Relaxed structures from a DFT study of Cl on S's site in MoS2 (R3m)

They can include metastable forms and reference structures, such as a clean host or a free molecule. Learned potentials proposed many of the starting structures, and made any amorphous part.

A periodic cell (ClMo16S31, charge +1), relaxed in r2SCAN+rVV10:
48
Lattice="6.3508 -3.6667 -6.1949 0 7.3333 -6.1949 6.3508 3.6667 6.1949" pbc="T T T"
Cl 6.353 3.665 -7.815
Mo 3.186 1.839 -6.193
Mo 6.353 1.811 -6.211
Mo 9.517 1.839 -6.192
Mo 4.745 4.593 -6.212
Mo 7.958 4.593 -6.211
Mo 6.352 7.321 -6.193
S 6.351 3.666 -4.685
S 6.352 -1.837 -4.643
S 4.78 0.912 -4.645
S 7.924 0.911 -4.644
S 3.182 3.682 -4.644
S 9.522 3.682 -4.643
S 1.587 6.416 -4.646
S 4.753 6.404 -4.645
S 7.951 6.405 -4.644
S 11.118 6.416 -4.645
S 4.755 -0.904 -1.56
S 7.949 -0.905 -1.559
S 3.18 1.835 -1.556
S 9.524 1.834 -1.556
S 1.597 4.566 -1.558
S 11.108 4.566 -1.558
S 3.191 7.332 -1.559
S 6.351 7.329 -1.557
S 9.512 7.333 -1.561
S 6.352 1.832 -1.546
S 4.762 4.583 -1.547
S 7.942 4.583 -1.547
Mo 3.173 0.001 -0.006
Mo 9.532 0 -0.006
Mo 1.589 2.742 -0.004
Mo 4.761 2.748 0.007
Mo 7.943 2.748 0.007
Mo 11.116 2.743 -0.005
Mo 6.352 5.503 0.004
Mo 4.768 8.25 -0.006
Mo 7.935 8.251 -0.007
S 3.173 1.828 1.557
S 6.352 1.826 1.558
S 9.532 1.829 1.558
S 4.759 4.587 1.558
S 7.946 4.587 1.557
S 6.353 7.337 1.555
S 4.768 2.75 4.633
S 7.935 2.751 4.632
S 6.352 5.494 4.633
Mo 6.352 3.666 6.188

A periodic cell (ClMo16S31, charge -1), relaxed in r2SCAN+rVV10:
48
Lattice="6.3508 -3.6667 -6.1949 0 7.3333 -6.1949 6.3508 3.6667 6.1949" pbc="T T T"
Cl 6.347 3.907 -8.049
S 6.351 -1.838 -7.734
S 4.82 0.925 -7.696
S 7.897 0.921 -7.708
Mo 4.759 -0.937 -6.169
Mo 3.203 1.812 -6.17
Mo 9.495 1.804 -6.162
Mo 4.787 4.576 -6.239
Mo 7.909 4.57 -6.238
Mo 3.174 7.319 -6.199
Mo 6.352 7.318 -6.194
Mo 9.53 7.321 -6.199
Mo 6.369 1.748 -6.041
S 3.203 3.676 -4.656
S 6.351 3.662 -4.659
S 9.497 3.676 -4.654
S 4.763 6.375 -4.656
S 7.941 6.372 -4.656
S 6.352 -1.859 -4.641
S 4.743 0.866 -4.569
S 7.957 0.853 -4.563
S 1.592 6.397 -4.646
S 11.111 6.397 -4.645
S 4.759 -0.9 -1.567
S 7.943 -0.904 -1.566
S 6.35 7.305 -1.554
S 9.523 7.296 -1.553
S 4.764 10.07 -1.562
S 7.937 10.071 -1.563
S 3.181 1.835 -1.54
S 6.353 1.823 -1.547
S 9.526 1.836 -1.539
S 4.75 4.57 -1.523
S 7.952 4.569 -1.529
S 3.177 7.291 -1.549
Mo 1.596 2.729 0.023
Mo 4.773 2.731 0.02
Mo 7.934 2.733 0.02
Mo 6.355 5.481 0.014
Mo 4.762 8.237 -0.01
Mo 7.939 8.236 -0.01
Mo 6.351 10.983 -0.001
S 3.186 1.801 1.572
S 6.354 1.806 1.574
S 9.519 1.803 1.574
S 4.764 4.571 1.57
S 7.945 4.573 1.57
S 6.351 7.331 1.556

A periodic cell (ClMo16S31, charge -1, atomic moments summing to 1.8 μB), relaxed in r2SCAN+rVV10:
48
Lattice="6.3508 -3.6667 -6.1949 0 7.3333 -6.1949 6.3508 3.6667 6.1949" pbc="T T T"
Cl 6.344 3.688 -7.912
Mo 6.359 1.78 -6.177
Mo 4.686 4.601 -6.182
Mo 8.017 4.597 -6.178
S 6.35 3.676 -4.696
S 6.353 -1.835 -4.648
S 4.762 0.912 -4.635
S 7.944 0.908 -4.633
S 3.158 3.662 -4.631
S 9.546 3.663 -4.629
S 1.588 6.413 -4.644
S 4.762 6.426 -4.638
S 7.941 6.425 -4.638
S 11.116 6.414 -4.644
S 4.754 -0.908 -1.552
S 3.181 1.836 -1.554
S 6.352 1.835 -1.559
S 9.523 1.836 -1.552
S 1.59 4.574 -1.559
S 4.766 4.582 -1.557
S 7.937 4.581 -1.558
S 11.116 4.575 -1.555
S 3.193 7.324 -1.57
S 6.35 7.328 -1.557
S 9.507 7.324 -1.57
S 7.949 -0.911 -1.549
Mo 3.175 -0.002 -0.003
Mo 6.352 0.01 -0.006
Mo 9.531 -0.001 -0.001
Mo 1.591 2.748 -0.004
Mo 11.115 2.749 -0.003
Mo 4.776 2.751 0
Mo 7.93 2.751 0.001
Mo 3.18 5.5 -0.005
Mo 6.354 5.491 -0.001
Mo 9.522 5.501 -0.006
Mo 4.765 8.243 -0.006
Mo 7.939 8.244 -0.007
Mo 6.352 10.995 -0.005
S 3.18 1.832 1.555
S 6.352 1.833 1.558
S 9.526 1.833 1.556
S 4.764 4.582 1.555
S 7.941 4.582 1.556
S 6.352 7.333 1.553
S 4.765 2.748 4.638
S 7.937 2.748 4.637
S 6.351 5.497 4.641

A periodic cell (ClMo16S31, atomic moments summing to 0.9 μB), relaxed in r2SCAN+rVV10:
48
Lattice="6.3508 -3.6667 -6.1949 0 7.3333 -6.1949 6.3508 3.6667 6.1949" pbc="T T T"
Cl 6.416 3.627 -7.909
S 3.171 3.674 -7.738
S 4.757 6.416 -7.74
Mo 6.36 1.804 -6.214
Mo 9.515 1.837 -6.198
Mo 7.958 4.596 -6.219
Mo 4.708 4.615 -6.138
S 4.771 0.915 -4.652
S 6.343 3.669 -4.69
S 7.944 6.411 -4.65
S 6.348 -1.832 -4.646
S 7.922 0.917 -4.643
S 3.152 3.66 -4.624
S 9.512 3.681 -4.648
S 1.585 6.419 -4.643
S 4.757 6.436 -4.622
S 11.11 6.417 -4.648
S 7.939 -0.9 -1.565
S 3.176 1.834 -1.554
S 6.343 1.837 -1.552
S 9.517 1.84 -1.558
S 1.596 4.568 -1.567
S 4.759 4.584 -1.55
S 7.93 4.589 -1.555
S 11.104 4.574 -1.559
S 3.188 7.333 -1.562
S 6.354 7.331 -1.556
Mo 3.174 0.005 0.002
Mo 6.355 0.002 -0.003
Mo 9.526 0.001 -0.011
Mo 1.586 2.748 -0.006
Mo 11.114 2.745 -0.01
Mo 4.759 2.75 0.005
Mo 7.929 2.755 -0.001
Mo 6.347 5.5 0.004
Mo 9.521 5.494 -0.003
Mo 4.765 8.248 -0.006
Mo 7.929 8.247 0.005
S 9.523 1.834 1.549
S 3.168 1.837 1.56
S 6.35 1.834 1.557
S 4.752 4.588 1.556
S 7.935 4.583 1.558
S 6.341 7.335 1.56
S 7.938 2.748 4.643
S 4.766 2.751 4.635
S 6.35 5.496 4.633
Mo 6.351 3.666 6.189

A periodic cell (ClMo16S31, charge +1), relaxed in r2SCAN+rVV10:
48
Lattice="6.3508 -3.6667 -6.1949 0 7.3333 -6.1949 6.3508 3.6667 6.1949" pbc="T T T"
S 4.781 0.912 -7.753
S 7.926 0.91 -7.753
S 3.181 3.682 -7.755
S 9.524 3.681 -7.754
S 4.753 6.406 -7.753
S 7.952 6.406 -7.753
S 6.353 3.666 -7.714
Mo 3.189 1.84 -6.204
Mo 6.354 1.812 -6.189
Mo 9.517 1.84 -6.203
Mo 4.746 4.593 -6.19
Mo 7.959 4.593 -6.19
Mo 6.352 7.32 -6.204
S 6.352 -1.84 -4.64
S 4.759 0.901 -4.645
S 7.946 0.9 -4.643
S 3.164 3.667 -4.643
Cl 6.352 3.666 -4.584
S 9.542 3.667 -4.642
S 1.584 6.418 -4.639
S 4.755 6.427 -4.643
S 7.95 6.429 -4.644
S 11.121 6.418 -4.64
S 3.174 1.829 -1.561
S 6.352 1.828 -1.558
S 9.532 1.83 -1.563
S 4.76 4.586 -1.557
S 7.945 4.586 -1.559
S 6.353 7.336 -1.56
Mo 0.002 -0.001 -0.003
Mo 3.172 0 -0.001
Mo 9.534 0 -0.003
Mo 1.589 2.742 -0.003
Mo 4.761 2.748 -0.007
Mo 7.945 2.747 -0.008
Mo 11.118 2.743 -0.004
Mo 6.353 5.504 -0.005
Mo 4.769 8.251 -0.002
Mo 7.937 8.252 -0.002
S 6.354 1.83 1.543
S 9.528 1.834 1.55
S 4.761 4.585 1.545
S 7.946 4.584 1.544
S 3.178 1.833 1.551
S 6.353 7.332 1.552
S 4.769 2.749 4.635
S 7.938 2.75 4.636
S 6.354 5.495 4.634

A periodic cell (ClMo16S31, charge -1), relaxed in r2SCAN+rVV10:
48
Lattice="6.3508 -3.6667 -6.1949 0 7.3333 -6.1949 6.3508 3.6667 6.1949" pbc="T T T"
S 3.215 3.675 -7.737
S 6.353 3.672 -7.729
S 9.487 3.675 -7.739
S 4.769 6.378 -7.735
S 7.936 6.377 -7.736
Mo 6.37 1.756 -6.359
Mo 3.212 1.81 -6.226
Mo 3.171 7.319 -6.201
Mo 6.353 7.324 -6.194
Mo 9.534 7.321 -6.203
Mo 4.791 4.581 -6.146
Mo 7.908 4.577 -6.146
S 6.352 -1.843 -4.682
S 4.829 0.924 -4.704
S 7.89 0.919 -4.693
S 9.53 3.624 -4.651
S 3.173 3.627 -4.648
S 1.582 6.4 -4.642
S 4.753 6.443 -4.629
S 7.954 6.442 -4.631
S 11.12 6.4 -4.644
Cl 6.352 3.954 -4.326
S 3.189 1.799 -1.58
S 6.355 1.807 -1.571
S 9.517 1.803 -1.582
S 1.6 4.519 -1.644
S 11.101 4.532 -1.637
S 4.755 4.569 -1.566
S 7.955 4.571 -1.566
S 6.351 7.321 -1.561
S 4.758 10.056 -1.563
S 7.945 10.055 -1.562
Mo 1.593 2.725 -0.044
Mo 4.768 2.729 -0.021
Mo 7.941 2.732 -0.02
Mo 11.114 2.727 -0.046
Mo 3.136 5.469 -0.039
Mo 6.356 5.477 -0.018
Mo 4.758 8.234 -0.002
Mo 7.944 8.233 -0.001
Mo 6.351 10.973 -0.017
S 3.172 1.831 1.534
S 6.354 1.829 1.547
S 9.536 1.833 1.534
S 4.745 4.572 1.52
S 7.959 4.571 1.526
S 6.35 7.307 1.542
S 6.352 5.454 4.61

A periodic cell (ClMo16S31, charge -1, atomic moments summing to 1.8 μB), relaxed in r2SCAN+rVV10:
48
Lattice="6.3508 -3.6667 -6.1949 0 7.3333 -6.1949 6.3508 3.6667 6.1949" pbc="T T T"
S 6.35 3.682 -7.697
Mo 6.358 1.784 -6.219
Mo 4.686 4.599 -6.214
Mo 8.017 4.596 -6.212
S 6.353 -1.837 -4.65
S 4.767 0.909 -4.647
S 7.942 0.908 -4.645
S 3.155 3.656 -4.631
S 9.55 3.655 -4.631
S 1.585 6.415 -4.646
S 4.754 6.424 -4.649
S 7.952 6.423 -4.649
S 11.121 6.415 -4.645
Cl 6.354 3.683 -4.479
S 4.761 -0.907 -1.562
S 7.943 -0.909 -1.559
S 3.18 1.833 -1.56
S 6.352 1.832 -1.561
S 9.526 1.834 -1.56
S 1.59 4.576 -1.57
S 4.763 4.582 -1.559
S 7.941 4.582 -1.559
S 11.115 4.579 -1.568
S 3.192 7.333 -1.572
S 6.351 7.332 -1.559
S 9.509 7.331 -1.573
Mo 3.175 -0.001 -0.003
Mo 6.353 0.008 -0.001
Mo 9.533 -0.001 -0.003
Mo 1.591 2.749 -0.006
Mo 11.117 2.749 -0.006
Mo 4.775 2.751 -0.007
Mo 7.933 2.752 -0.006
Mo 3.179 5.501 -0.005
Mo 6.354 5.491 -0.004
Mo 9.525 5.501 -0.005
Mo 4.766 8.245 -0.003
Mo 7.939 8.244 -0.003
S 9.526 1.837 1.55
S 3.181 1.837 1.55
S 6.353 1.834 1.552
S 4.765 4.582 1.551
S 7.941 4.582 1.552
S 6.352 7.328 1.551
S 4.764 2.748 4.634
S 7.94 2.748 4.634
S 6.352 5.497 4.635
Mo 6.353 3.663 6.186

A periodic cell (ClMo16S31, atomic moments summing to 0.9 μB), relaxed in r2SCAN+rVV10:
48
Lattice="6.3508 -3.6667 -6.1949 0 7.3333 -6.1949 6.3508 3.6667 6.1949" pbc="T T T"
S 3.191 3.674 -7.751
S 9.517 3.674 -7.751
S 4.761 6.397 -7.757
S 7.947 6.396 -7.757
S 6.355 3.662 -7.715
Mo 3.192 1.827 -6.21
Mo 6.362 1.78 -6.248
Mo 4.753 4.597 -6.183
Mo 7.955 4.596 -6.182
Mo 3.177 7.324 -6.203
Mo 6.355 7.318 -6.204
Mo 9.533 7.325 -6.204
S 6.354 -1.843 -4.659
S 4.782 0.9 -4.662
S 7.932 0.899 -4.658
S 3.164 3.654 -4.65
S 9.546 3.654 -4.65
S 1.585 6.409 -4.647
S 4.758 6.432 -4.638
S 7.951 6.433 -4.639
S 11.123 6.409 -4.647
Cl 6.356 3.752 -4.503
S 3.182 1.818 -1.572
S 6.355 1.817 -1.567
S 9.528 1.82 -1.572
S 1.592 4.556 -1.59
S 4.761 4.577 -1.564
S 7.949 4.576 -1.566
S 11.119 4.561 -1.586
S 6.355 7.328 -1.569
Mo 1.593 2.735 -0.02
Mo 4.769 2.739 -0.015
Mo 7.941 2.74 -0.016
Mo 11.119 2.735 -0.021
Mo 3.163 5.492 -0.016
Mo 6.356 5.489 -0.013
Mo 4.77 8.243 -0.008
Mo 7.939 8.243 -0.007
Mo 6.354 10.99 -0.013
S 3.18 1.828 1.542
S 6.355 1.823 1.543
S 9.531 1.828 1.541
S 4.761 4.576 1.537
S 7.947 4.575 1.539
S 6.355 7.322 1.547
S 4.767 2.739 4.629
S 7.942 2.739 4.629
S 6.356 5.481 4.621

A periodic cell (ClMo16S31, charge -1, atomic moments summing to 1.8 μB), relaxed in r2SCAN+rVV10:
48
Lattice="6.3508 -3.6667 -6.1949 0 7.3333 -6.1949 6.3508 3.6667 6.1949" pbc="T T T"
S 4.76 6.388 -7.752
S 6.351 3.639 -7.699
Mo 8.007 4.579 -6.26
Mo 6.379 1.753 -6.201
Mo 4.72 4.577 -6.198
Mo 3.177 7.3 -6.196
Mo 6.351 7.308 -6.194
Mo 9.527 7.31 -6.214
S 6.349 -1.87 -4.65
S 4.766 0.87 -4.656
S 3.152 3.636 -4.651
S 9.529 3.634 -4.651
S 7.951 6.38 -4.659
S 11.114 6.383 -4.663
S 7.955 0.872 -4.632
S 1.58 6.385 -4.648
S 4.761 6.399 -4.639
Cl 6.257 3.588 -4.405
S 7.939 -0.924 -1.581
S 3.182 1.803 -1.556
S 6.351 1.8 -1.559
S 9.525 1.813 -1.571
S 1.589 4.543 -1.569
S 4.763 4.551 -1.556
S 7.942 4.554 -1.566
S 11.123 4.557 -1.564
S 3.197 7.292 -1.584
S 6.356 7.299 -1.57
S 9.524 7.308 -1.56
S 4.763 10.053 -1.568
S 7.942 10.055 -1.566
Mo 1.59 2.718 -0.003
Mo 4.776 2.721 -0.004
Mo 7.935 2.723 -0.012
Mo 11.119 2.716 -0.013
Mo 3.174 5.462 -0.004
Mo 6.357 5.464 -0.008
Mo 9.522 5.469 -0.009
Mo 4.769 8.21 -0.018
Mo 7.932 8.221 -0.01
Mo 6.354 10.968 -0.015
S 3.182 1.805 1.55
S 9.525 1.805 1.543
S 4.768 4.556 1.55
S 7.941 4.554 1.55
S 6.346 7.301 1.546
S 6.359 1.803 1.552
S 6.356 5.47 4.629

A periodic cell (ClMo32S63, charge +1), relaxed in r2SCAN+rVV10:
96
Lattice="-12.7017 0 0 -6.3508 -11 0 -6.3508 -3.6667 12.3898" pbc="T T T"
Mo -11.114 -8.25 0.002
Mo -14.291 -8.25 0.002
Mo -7.939 -8.25 -0.001
Mo -4.764 -8.25 0
Mo -12.703 -5.498 0.002
Mo -9.527 -5.499 -0.001
Mo -6.352 -5.5 0
Mo -3.176 -5.499 -0.001
Mo -11.115 -2.749 0
Mo -7.94 -2.749 0
Mo -4.764 -2.749 0
Mo -1.589 -2.749 -0.001
Mo -9.527 0.001 0
Mo -6.352 0 -0.001
Mo -3.176 0.001 -0.001
Mo -0.001 0.001 -0.001
S -15.878 -9.167 1.554
S -12.702 -9.167 1.554
S -9.526 -9.167 1.554
S -6.352 -9.167 1.554
S -14.29 -6.416 1.555
S -11.114 -6.416 1.554
S -7.939 -6.417 1.554
S -4.764 -6.417 1.554
S -12.702 -3.666 1.554
S -9.527 -3.666 1.554
S -6.351 -3.666 1.554
S -3.176 -3.666 1.554
S -11.115 -0.916 1.554
S -7.939 -0.916 1.554
S -4.763 -0.916 1.554
S -1.588 -0.916 1.554
S -15.881 -10.99 4.636
S -12.702 -10.997 4.635
S -9.521 -10.99 4.636
S -17.457 -8.26 4.635
S -7.946 -8.259 4.636
S -14.288 -8.25 4.636
S -11.115 -8.25 4.635
S -15.875 -5.502 4.635
S -12.702 -5.502 4.635
S -9.529 -5.502 4.635
S -6.35 -5.504 4.636
S -14.278 -2.752 4.635
S -11.125 -2.752 4.636
S -7.941 -2.748 4.636
S -4.76 -2.748 4.635
S -19.052 -11.001 4.675
Mo -22.222 -12.83 6.188
Mo -15.884 -12.83 6.188
Mo -12.702 -12.83 6.189
Mo -17.446 -10.073 6.197
Mo -14.289 -10.082 6.194
Mo -11.116 -10.082 6.194
Mo -7.958 -10.073 6.197
Mo -19.053 -7.341 6.188
Mo -15.876 -7.333 6.194
Mo -12.702 -7.333 6.191
Mo -9.529 -7.333 6.194
Mo -17.462 -4.585 6.189
Mo -14.29 -4.585 6.193
Mo -11.115 -4.585 6.193
Mo -7.942 -4.585 6.188
Mo -12.703 -1.856 6.197
S -15.867 -10.999 7.748
S -12.702 -11 7.746
S -9.537 -10.999 7.748
S -17.458 -8.242 7.748
S -14.286 -8.248 7.748
S -11.118 -8.248 7.749
S -7.946 -8.241 7.747
S -15.877 -5.5 7.746
S -12.702 -5.505 7.748
S -9.527 -5.5 7.746
S -6.351 -5.503 7.743
S -14.294 -2.761 7.748
S -11.11 -2.761 7.747
S -7.941 -2.749 7.743
S -4.761 -2.749 7.743
Cl -19.053 -11.001 7.821
S -22.228 -12.833 10.837
S -19.052 -12.833 10.839
S -15.877 -12.833 10.836
S -12.702 -12.833 10.836
S -20.64 -10.083 10.839
S -17.465 -10.083 10.839
S -14.289 -10.083 10.837
S -11.114 -10.083 10.837
S -19.052 -7.333 10.837
S -15.877 -7.333 10.837
S -12.702 -7.333 10.837
S -9.526 -7.333 10.837
S -17.465 -4.583 10.836
S -14.29 -4.583 10.837
S -11.114 -4.583 10.837
S -7.939 -4.583 10.836

A periodic cell (ClMo32S63, charge -1, atomic moments summing to 1.8 μB), relaxed in r2SCAN+rVV10:
96
Lattice="-12.7017 0 0 -6.3508 -11 0 -6.3508 -3.6667 12.3898" pbc="T T T"
Mo -7.939 -8.251 0.002
Mo -4.764 -8.251 0.002
Mo -14.289 -8.249 0.005
Mo -11.116 -8.25 0.005
Mo -12.702 -5.502 0.005
Mo -9.527 -5.5 0.001
Mo -6.352 -5.499 0.001
Mo -3.176 -5.5 0.001
Mo -11.115 -2.75 0.002
Mo -7.938 -2.751 0.001
Mo -4.765 -2.751 0.001
Mo -1.588 -2.75 0.002
Mo -9.527 0 0.002
Mo -6.351 -0.001 0.001
Mo -3.175 -0.001 0.002
Mo 0 0 0.002
S -15.878 -9.167 1.559
S -12.702 -9.169 1.56
S -9.526 -9.167 1.558
S -6.352 -9.168 1.558
S -14.292 -6.416 1.561
S -11.113 -6.416 1.561
S -7.939 -6.417 1.556
S -4.764 -6.417 1.556
S -12.702 -3.666 1.559
S -9.526 -3.667 1.556
S -6.351 -3.667 1.557
S -3.177 -3.667 1.556
S -11.115 -0.917 1.559
S -7.939 -0.918 1.556
S -4.764 -0.918 1.556
S -1.588 -0.917 1.559
S -15.864 -10.999 4.633
S -12.702 -11.001 4.642
S -9.542 -11.001 4.631
S -11.115 -8.25 4.64
S -17.46 -8.242 4.636
S -14.288 -8.25 4.641
S -7.942 -8.243 4.635
S -15.879 -5.5 4.638
S -12.702 -5.5 4.639
S -9.524 -5.5 4.637
S -6.351 -5.502 4.64
S -14.299 -2.76 4.629
S -11.105 -2.759 4.629
S -7.939 -2.75 4.641
S -4.764 -2.751 4.641
S -19.052 -10.996 4.694
Mo -15.875 -12.831 6.197
Mo -9.53 -12.832 6.197
Mo -17.406 -10.058 6.184
Mo -14.288 -10.085 6.197
Mo -11.116 -10.085 6.197
Mo -8.001 -10.063 6.179
Mo -19.051 -7.332 6.197
Mo -15.875 -7.331 6.195
Mo -12.701 -7.333 6.192
Mo -9.528 -7.331 6.193
Mo -14.293 -4.583 6.192
Mo -11.11 -4.584 6.191
Mo -7.936 -4.583 6.193
Mo -4.767 -4.583 6.193
Mo -12.704 -1.892 6.167
Mo -6.352 -1.84 6.194
S -12.702 -11.004 7.749
S -17.453 -8.24 7.75
S -14.286 -8.247 7.748
S -11.116 -8.248 7.747
S -7.95 -8.245 7.746
S -15.878 -5.497 7.748
S -12.702 -5.5 7.744
S -9.525 -5.498 7.747
S -6.351 -5.499 7.749
S -14.29 -2.758 7.748
S -11.115 -2.759 7.746
S -7.939 -2.752 7.749
S -4.764 -2.752 7.749
S -15.861 -11.001 7.756
S -9.543 -11.002 7.757
Cl -19.047 -10.979 7.947
S -22.227 -12.833 10.837
S -19.053 -12.834 10.839
S -15.88 -12.833 10.837
S -12.702 -12.834 10.836
S -20.642 -10.083 10.839
S -17.465 -10.083 10.84
S -14.29 -10.084 10.836
S -11.114 -10.084 10.836
S -19.053 -7.336 10.837
S -15.878 -7.333 10.836
S -12.702 -7.333 10.835
S -9.526 -7.333 10.836
S -17.465 -4.584 10.837
S -14.291 -4.583 10.836
S -11.114 -4.583 10.835
S -7.939 -4.584 10.837

A periodic cell (ClMo32S63, atomic moments summing to 0.9 μB), relaxed in r2SCAN+rVV10:
96
Lattice="-12.7017 0 0 -6.3508 -11 0 -6.3508 -3.6667 12.3898" pbc="T T T"
Mo -15.877 -10.999 0.003
Mo -9.527 -10.999 0.002
Mo -6.351 -10.999 0.002
Mo -7.938 -8.25 0.002
Mo -4.764 -8.25 0.002
Mo -14.289 -8.249 0.005
Mo -11.114 -8.249 0.005
Mo -12.702 -5.499 0.004
Mo -9.524 -5.498 0.003
Mo -6.351 -5.499 0.002
Mo -3.177 -5.498 0.004
Mo -11.114 -2.749 0.003
Mo -7.937 -2.749 0.002
Mo -4.764 -2.748 0.003
Mo -1.588 -2.749 0.003
Mo -6.351 0 0.002
S -15.878 -9.166 1.558
S -12.702 -9.167 1.559
S -9.525 -9.166 1.558
S -6.351 -9.166 1.557
S -14.29 -6.415 1.559
S -11.113 -6.415 1.559
S -7.938 -6.417 1.557
S -4.764 -6.417 1.557
S -12.702 -3.665 1.558
S -9.525 -3.665 1.556
S -6.351 -3.666 1.558
S -3.177 -3.665 1.557
S -11.115 -0.915 1.558
S -7.939 -0.915 1.558
S -4.763 -0.915 1.558
S -1.587 -0.915 1.558
S -15.884 -10.983 4.65
S -12.702 -10.995 4.643
S -9.521 -10.983 4.65
S -17.459 -8.26 4.645
S -7.945 -8.259 4.645
S -14.29 -8.248 4.641
S -11.114 -8.248 4.641
S -15.883 -5.504 4.632
S -12.702 -5.503 4.632
S -9.521 -5.504 4.632
S -6.351 -5.505 4.64
S -14.308 -2.764 4.611
S -11.095 -2.766 4.611
S -7.939 -2.745 4.638
S -4.763 -2.745 4.638
S -19.053 -10.999 4.687
Mo -12.699 -1.893 6.123
Mo -15.878 -12.826 6.191
Mo -9.526 -12.826 6.192
Mo -17.448 -10.061 6.218
Mo -14.287 -10.076 6.2
Mo -11.117 -10.076 6.2
Mo -7.957 -10.06 6.218
Mo -19.053 -7.341 6.197
Mo -15.875 -7.327 6.196
Mo -12.701 -7.33 6.192
Mo -9.528 -7.327 6.196
Mo -14.296 -4.585 6.181
Mo -11.107 -4.585 6.182
Mo -7.938 -4.582 6.189
Mo -4.763 -4.582 6.189
Mo -6.351 -1.835 6.192
S -12.702 -11 7.75
S -15.875 -5.491 7.746
S -12.702 -5.493 7.737
S -9.528 -5.491 7.746
S -6.351 -5.497 7.744
S -14.277 -2.749 7.729
S -11.124 -2.749 7.731
S -7.941 -2.748 7.745
S -4.761 -2.749 7.745
S -15.862 -10.999 7.753
S -9.542 -10.999 7.753
S -17.455 -8.225 7.758
S -14.285 -8.241 7.752
S -11.119 -8.241 7.752
S -7.949 -8.225 7.759
Cl -19.053 -10.894 7.924
S -22.227 -12.832 10.838
S -19.053 -12.832 10.841
S -15.878 -12.833 10.838
S -12.702 -12.833 10.837
S -20.643 -10.082 10.843
S -17.463 -10.082 10.842
S -14.289 -10.083 10.838
S -11.114 -10.083 10.838
S -19.053 -7.333 10.839
S -15.877 -7.332 10.838
S -12.702 -7.332 10.838
S -9.527 -7.332 10.838
S -17.465 -4.583 10.838
S -14.289 -4.582 10.837
S -11.114 -4.582 10.837
S -7.939 -4.583 10.838

A periodic cell (ClMo32S63, charge -1, atomic moments summing to 1.8 μB), relaxed in r2SCAN+rVV10:
96
Lattice="-12.7017 0 0 -6.3508 -11 0 -6.3508 -3.6667 12.3898" pbc="T T T"
Mo -9.525 -10.998 0.001
Mo -11.113 -8.253 0.006
Mo -7.94 -8.252 0.002
Mo -14.289 -8.25 0.007
Mo -4.763 -8.25 0.002
Mo -12.705 -5.502 0.005
Mo -9.526 -5.5 0
Mo -6.352 -5.5 0.001
Mo -3.176 -5.5 0.004
Mo -11.114 -2.75 0.003
Mo -7.939 -2.751 0.001
Mo -4.764 -2.752 0.003
Mo -14.289 -2.75 0.002
Mo -12.701 -0.001 0.001
Mo -9.526 -0.001 0.002
Mo -6.35 -0.001 0.003
S -15.878 -9.169 1.559
S -12.701 -9.169 1.561
S -9.524 -9.168 1.56
S -6.351 -9.169 1.558
S -14.291 -6.417 1.563
S -11.113 -6.417 1.558
S -7.939 -6.418 1.556
S -4.764 -6.416 1.557
S -12.701 -3.667 1.559
S -9.526 -3.668 1.556
S -6.351 -3.668 1.557
S -3.175 -3.666 1.558
S -11.114 -0.917 1.559
S -7.938 -0.919 1.556
S -4.761 -0.918 1.557
S -1.587 -0.917 1.559
S -15.854 -11.013 4.617
S -12.697 -11.005 4.636
S -9.526 -10.996 4.644
S -14.29 -8.251 4.637
S -17.464 -8.227 4.618
S -11.112 -8.249 4.643
S -7.948 -8.247 4.642
S -15.878 -5.495 4.634
S -12.698 -5.5 4.642
S -9.523 -5.501 4.648
S -6.352 -5.504 4.645
S -14.285 -2.751 4.643
S -11.108 -2.764 4.636
S -7.937 -2.754 4.643
S -4.758 -2.749 4.64
S -19.055 -11.004 4.696
Mo -17.406 -10.053 6.136
Mo -9.528 -12.829 6.198
Mo -14.286 -10.091 6.185
Mo -11.121 -10.084 6.194
Mo -7.978 -10.047 6.2
Mo -15.881 -7.325 6.185
Mo -12.703 -7.335 6.193
Mo -9.528 -7.331 6.202
Mo -6.357 -7.336 6.199
Mo -14.294 -4.59 6.191
Mo -11.111 -4.585 6.202
Mo -7.931 -4.581 6.197
Mo -4.766 -4.58 6.193
Mo -12.676 -1.888 6.192
Mo -9.526 -1.84 6.197
Mo -6.347 -1.839 6.192
S -15.88 -10.997 7.74
S -12.708 -11.003 7.746
S -9.547 -10.994 7.75
S -17.459 -8.258 7.739
S -14.296 -8.253 7.737
S -11.122 -8.251 7.75
S -15.88 -5.503 7.747
S -12.707 -5.505 7.747
S -14.287 -2.769 7.742
S -4.762 -2.751 7.75
S -7.935 -2.749 7.75
S -7.946 -8.235 7.765
S -9.522 -5.499 7.753
S -6.347 -5.502 7.751
S -11.098 -2.763 7.766
Cl -19.143 -11.045 7.994
S -22.224 -12.833 10.838
S -19.053 -12.836 10.843
S -15.878 -12.833 10.835
S -12.7 -12.834 10.838
S -20.643 -10.084 10.842
S -17.465 -10.085 10.839
S -14.289 -10.085 10.835
S -11.113 -10.084 10.836
S -19.051 -7.336 10.838
S -15.877 -7.334 10.835
S -12.701 -7.334 10.837
S -9.525 -7.334 10.838
S -17.463 -4.584 10.837
S -14.288 -4.584 10.836
S -11.113 -4.585 10.837
S -7.938 -4.584 10.837
